Computed properties of Bi4SnGe3O14 (R-3m)

Bi4SnGe3O14 was derived from Bi2Sn2O7 (Fd-3m) by replacing 75% of the Sn by Ge in an ordered pattern.

VASP relaxed the cell in PBE, with PBE PAW potentials (O, Ge_d, Sn_d, Bi_d), a 520 eV cutoff, Gaussian smearing of 0.02 eV. A copy was also relaxed with the machine-learned potential SevenNet-l3i5+D3(BJ).

Computing times, on virtual CPUs of a shared server
Method | k-points | One run
PBE (VASP) | 3×3×3 | 5.9 min on 1 CPU
SevenNet-l3i5+D3(BJ) | n/a | 2.4 s on 1 CPU
One run is the wall time to compute the 22-atom cell from scratch, at fixed geometry with those k-points, plus any analysis of its bands, orbitals and charges, which differs between methods.

A machine-learned potential finds that this structure, once disturbed, distorts and gains at least 14 meV per atom. Spin-orbit coupling is left out of the properties listed below, though the crystal holds Bi.

Trigonal, R-3m (No. 166, hexagonal axes), with a = 7.358 Å, c = 18.023 Å
O 6c (0, 0, 0.1248), 18h (0.0529, 0.5264, 0.1061), 18h (0.4036, 0.2018, 0.0209)
Ge 9e (0, 1/2, 0)
Sn 3b (0, 0, 1/2)
Bi 9d (0, 1/2, 1/2), 3a (0, 0, 0)

Sn has 6 O at 2.09 Å; Ge has 6 O at 1.94 to 1.98 Å; Bi has 8 O at 2.25 to 2.67 Å.

Property | PBE | SevenNet-l3i5+D3(BJ)
Band gap (eV) | 2.41 | n/a
Formation energy (eV/atom) | −1.438 | −1.548
Volume per atom (Å³) | 12.80 | 12.56
Bulk modulus (GPa) | n/a | 184
Harmonic-mean electron mass (m_e) | 0.825 | n/a
Harmonic-mean hole mass (m_e) | 2.47 | n/a

In PBE the gap is indirect; the valence edge is mainly O p and Bi s; the conduction edge is mainly Ge s and O p.

At 0 K, SevenNet-l3i5+D3(BJ) finds it unstable, with imaginary vibration at the zone centre (down to 59i cm⁻¹).